Trigonal Cd5Mg3Se4Te4 from first principles

Cd5Mg3Se4Te4 was derived from Cd5Zn3Se4Te4 (R3m; itself made from CdTe by substitution) by replacing Zn by Mg.

How was it computed?
We optimised the atoms and lattice with plane-wave PBEsol, keeping the symmetry. We then ran the hybrid HSE06 on the result. For comparison we relaxed it with the machine-learned potential MACE-MPA-0.

Computing times, on virtual CPUs of a shared AMD EPYC server
Method | k-points | One run
PBEsol | 8×8×8 | 4.3 min on 2 CPUs
r2SCAN | 8×8×8 | 2.2 min on 4 CPUs
HSEsol | 4×4×4 | 82 s on 8 CPUs
HSE06 | 4×4×4 | 85 s on 8 CPUs
MACE-MPA-0 | n/a | under 1 s on 1 CPU
One run is the wall time to compute the 16-atom cell from scratch, at fixed geometry with those k-points, plus any analysis of its bands, orbitals and charges, which differs between methods.

Spin-orbit coupling is left out of the properties listed below, though the crystal holds Te.

Where are the atoms?
The crystal is trigonal (R3m). Its primitive cell in extended XYZ format, in Å:
16
Lattice="-4.4201 0 0 2.21 -3.8279 0 2.21 1.276 28.8329" pbc="T T T"
Mg -2.21 -1.276 3.256
Mg 0 -2.552 7.069
Mg 0 -2.552 18.101
Se 0 0 2.578
Se 2.21 -1.276 17.429
Se 0 -2.552 20.675
Se 2.21 -1.276 27.97
Cd 0 -2.552 28.765
Cd 0 0 10.932
Cd 2.21 -1.276 14.796
Cd 0 0 21.471
Cd 2.21 -1.276 25.34
Te -2.21 -1.276 6.047
Te 0 -2.552 9.856
Te 0 0 13.724
Te 0 0 24.278

What is known of its stability?
At 0 K, MACE-MPA-0 finds no imaginary vibration in a supercell of 64 atoms.

What does the calculation predict?
Band gap (eV): PBEsol gives 0.43, HSE06 gives 1.34
Formation energy (eV/atom): PBEsol gives −0.664, MACE-MPA-0 gives −0.738
Volume per atom (Å³): PBEsol gives 30.49, MACE-MPA-0 gives 32.40
Bulk modulus (GPa): MACE-MPA-0 gives 38
Harmonic-mean electron mass (m_e): PBEsol gives 0.101
Harmonic-mean hole mass (m_e): PBEsol gives 0.29

In PBEsol the gap is direct; the valence edge is mainly Te p.